Relaxed structures: IrCo

One point defect at a time was put into strained IrCo: Co vacancy; Ir vacancy; Co-on-Ir antisite. The perfect cell has 32 atoms. Its lattice was held, and the atoms relaxed.

IrCo (R-3m), under -1.5% of biaxial strain in the (0001) plane ({111} on the underlying cubic axes), spin-polarized, not the ground state, relaxed in PBE (VASP):
{"group": "R-3m", "cell": {"a": 2.624, "c": 12.696}, "sites": [["Co", "3a", 0, 0, 0], ["Ir", "3b", 0, 0, 0.5]]}

A neutral Co vacancy in IrCo (R-3m), under -1.5% of biaxial strain in the (0001) plane ({111} on the underlying cubic axes), 32-atom cell, spin-polarized, not the ground state, relaxed in PBE (VASP):
{"group": "R-3m", "cell": {"a": 10.495, "c": 12.696}, "sites": [["Co", "9e", 0, 0.5, 0], ["Co", "18f", 0, 0.2499, 0], ["Co", "18h", 0.0833, 0.1667, 0.6669], ["Ir", "3b", 0, 0, 0.5], ["Ir", "9d", 0, 0.5, 0.5], ["Ir", "18g", 0, 0.2501, 0.5], ["Ir", "18h", 0.0827, 0.1654, 0.1656]]}

A neutral Ir vacancy in IrCo (R-3m), under -1.5% of biaxial strain in the (0001) plane ({111} on the underlying cubic axes), 32-atom cell, spin-polarized, not the ground state, relaxed in PBE (VASP):
{"group": "R-3m", "cell": {"a": 10.495, "c": 12.696}, "sites": [["Co", "3b", 0, 0, 0.5], ["Co", "9d", 0, 0.5, 0.5], ["Co", "18g", 0, 0.2491, 0.5], ["Co", "18h", 0.0811, 0.1622, 0.1633], ["Ir", "9e", 0, 0.5, 0], ["Ir", "18f", 0, 0.2466, 0], ["Ir", "18h", 0.0836, 0.1672, 0.6672]]}

A neutral Co-on-Ir antisite in IrCo (R-3m), under -1.5% of biaxial strain in the (0001) plane ({111} on the underlying cubic axes), 32-atom cell, spin-polarized, not the ground state, relaxed in PBE (VASP):
{"group": "R-3m", "cell": {"a": 10.495, "c": 12.696}, "sites": [["Co", "3a", 0, 0, 0], ["Co", "3b", 0, 0, 0.5], ["Co", "9d", 0, 0.5, 0.5], ["Co", "18g", 0, 0.2499, 0.5], ["Co", "18h", 0.0818, 0.1636, 0.1652], ["Ir", "9e", 0, 0.5, 0], ["Ir", "18f", 0, 0.2474, 0], ["Ir", "18h", 0.0835, 0.167, 0.6667]]}
